TaPt3S6Te2 (P-6m2)

TaPt3S6Te2 was modelled from TaMo3S6Te2 (P-6m2; itself made from MoS2 by substitution) by replacing Mo by Pt.

Structure relaxed by PBE+D3(BJ) in the program VASP. Also run on that structure: r2SCAN+rVV10 (VASP).

Computing times, on virtual CPUs of a shared server
Method | k-points | One run
PBE+D3(BJ) (VASP) | 11×11×1 | 3.7 min on 2 CPUs
r2SCAN+rVV10 (VASP) | 11×11×1 | 23 min on 4 CPUs
One run is the wall time to compute the 12-atom cell from scratch, at fixed geometry with those k-points, plus any analysis of its bands, orbitals and charges, which differs between methods.

A machine-learned potential finds that this structure, once disturbed, distorts and gains at least 149 meV per atom. The density of states is a broadened average over interpolated bands, and can be 20% or more from the value at the Fermi level itself. The formation energy's elemental references include the S8 molecule.

The crystal is hexagonal (P-6m2). Its primitive cell in fractional coordinates:
a, b, c = 3.457, 3.457, 22.393 Å; α, β, γ = 90°, 90°, 120°
S 0.3333 0.6667 0.1879
S 0.6667 0.3333 0.0674
S 0.3333 0.6667 0.3142
S 0.6667 0.3333 0.9326
S 0.3333 0.6667 0.6858
S 0.3333 0.6667 0.8121
Pt 0.6667 0.3333 0.246
Pt 0.3333 0.6667 0.5
Pt 0.6667 0.3333 0.754
Te 0.6667 0.3333 0.5824
Te 0.6667 0.3333 0.4176
Ta 0.3333 0.6667 0

Property | PBE+D3(BJ) | r2SCAN+rVV10
Formation energy (eV/atom) | −0.237 | n/a
Volume per atom (Å³) | 19.31 | n/a
Density of states within 0.4 eV of E_F (states/eV per atom) | 0.61 | 0.56

It has no band gap in PBE+D3(BJ), and the states at the Fermi level are mainly Pt d, S p and Ta d.